Relaxed structures: Bi4S2TeSeCl4

In Bi4S2TeSeCl4, every Bi atom was replaced by Sc, As or Sb. Each began in the structure of Bi4S2TeSeCl4, and the atoms and the lattice relaxed within its symmetry.

Sc4S2TeSeCl4 (Cm), relaxed in rev-vdW-DF2 (VASP):
{"group": "Cm", "cell": {"a": 25.11, "b": 3.759, "c": 6.504, "beta": 104.94}, "sites": [["Cl", "2a", 0.1763, 0.5, 0.008], ["Cl", "2a", 0.1776, 0, 0.5128], ["Cl", "2a", 0.4381, 0.5, 0.2739], ["Cl", "2a", 0.4385, 0, 0.7701], ["S", "2a", 0.0527, 0.5, 0.2186], ["S", "2a", 0.053, 0, 0.7198], ["Sc", "2a", 0.0022, 0, 0.0021], ["Sc", "2a", 0.0024, 0.5, 0.5026], ["Sc", "2a", 0.2389, 0, 0.9098], ["Sc", "2a", 0.24, 0.5, 0.4024], ["Se", "2a", 0.2995, 0, 0.2994], ["Te", "2a", 0.3113, 0.5, 0.8109]]}

Sc4S2TeSeCl4 (Cm), relaxed in r2SCAN+D3(BJ) (VASP):
{"group": "Cm", "cell": {"a": 25.091, "b": 3.771, "c": 6.527, "beta": 105.02}, "sites": [["Cl", "2a", 0.1766, 0.5, 0.0081], ["Cl", "2a", 0.1779, 0, 0.5132], ["Cl", "2a", 0.4387, 0.5, 0.2745], ["Cl", "2a", 0.439, 0, 0.7705], ["S", "2a", 0.0524, 0.5, 0.2183], ["S", "2a", 0.0527, 0, 0.7197], ["Sc", "2a", 0.0023, 0, 0.0021], ["Sc", "2a", 0.0026, 0.5, 0.5028], ["Sc", "2a", 0.239, 0, 0.9099], ["Sc", "2a", 0.2399, 0.5, 0.4024], ["Se", "2a", 0.2986, 0, 0.2986], ["Te", "2a", 0.3107, 0.5, 0.8104]]}

As4S2TeSeCl4 (Cm), relaxed in rev-vdW-DF2 (VASP) (doubtful: it relaxed to a cell whose proportions differ from the given one's by over 8%):
{"group": "Cm", "cell": {"a": 25.002, "b": 3.717, "c": 6.431, "beta": 104.88}, "sites": [["As", "2a", 0.0022, 0.5, 0.5004], ["As", "2a", 0.004, 0, 0.0045], ["As", "2a", 0.2411, 0.5, 0.0788], ["As", "2a", 0.2428, 0, 0.5726], ["Cl", "2a", 0.1715, 0.5, 0.3368], ["Cl", "2a", 0.1731, 0, 0.8427], ["Cl", "2a", 0.4326, 0.5, 0.5933], ["Cl", "2a", 0.433, 0, 0.1047], ["S", "2a", 0.0571, 0, 0.3883], ["S", "2a", 0.0574, 0.5, 0.892], ["Se", "2a", 0.3029, 0, 0.3039], ["Te", "2a", 0.3128, 0.5, 0.8124]]}

As4S2TeSeCl4 (Cm), relaxed in r2SCAN+D3(BJ) (VASP):
{"group": "Cm", "cell": {"a": 25.166, "b": 3.652, "c": 6.592, "beta": 104.16}, "sites": [["As", "2a", 0.0106, 0, 0.9967], ["As", "2a", 0.2401, 0.5, 0.091], ["As", "2a", 0.2456, 0, 0.5835], ["As", "2a", 0.4947, 0, 0.4584], ["Cl", "2a", 0.1749, 0.5, 0.3392], ["Cl", "2a", 0.1751, 0, 0.8529], ["Cl", "2a", 0.4319, 0, 0.139], ["Cl", "2a", 0.4319, 0.5, 0.5757], ["S", "2a", 0.0519, 0, 0.3589], ["S", "2a", 0.0608, 0.5, 0.9063], ["Se", "2a", 0.3009, 0, 0.3101], ["Te", "2a", 0.3121, 0.5, 0.8189]]}

Sb4S2TeSeCl4 (Cm), relaxed in rev-vdW-DF2 (VASP) (doubtful: it relaxed to a cell whose proportions differ from the given one's by over 8%):
{"group": "Cm", "cell": {"a": 25.296, "b": 3.985, "c": 6.942, "beta": 105.77}, "sites": [["Cl", "2a", 0.1702, 0.5, 0.3345], ["Cl", "2a", 0.1705, 0, 0.8391], ["Cl", "2a", 0.4302, 0, 0.1194], ["Cl", "2a", 0.4304, 0.5, 0.5795], ["S", "2a", 0.059, 0.5, 0.9021], ["S", "2a", 0.059, 0, 0.3821], ["Sb", "2a", 0.002, 0.5, 0.4969], ["Sb", "2a", 0.0031, 0, 0.004], ["Sb", "2a", 0.2411, 0.5, 0.0778], ["Sb", "2a", 0.2423, 0, 0.5724], ["Se", "2a", 0.306, 0, 0.3072], ["Te", "2a", 0.3168, 0.5, 0.8155]]}

Sb4S2TeSeCl4 (Cm), relaxed in r2SCAN+D3(BJ) (VASP):
{"group": "Cm", "cell": {"a": 25.144, "b": 3.908, "c": 7.321, "beta": 106.82}, "sites": [["Cl", "2a", 0.1717, 0, 0.8602], ["Cl", "2a", 0.1733, 0.5, 0.3082], ["Cl", "2a", 0.4276, 0, 0.1603], ["Cl", "2a", 0.4353, 0.5, 0.5575], ["S", "2a", 0.0546, 0, 0.3381], ["S", "2a", 0.0553, 0.5, 0.9158], ["Sb", "2a", 0.0027, 0.5, 0.4661], ["Sb", "2a", 0.2392, 0.5, 0.0983], ["Sb", "2a", 0.2477, 0, 0.5908], ["Sb", "2a", 0.4997, 0.5, 0.9849], ["Se", "2a", 0.3041, 0, 0.3288], ["Te", "2a", 0.3194, 0.5, 0.8214]]}
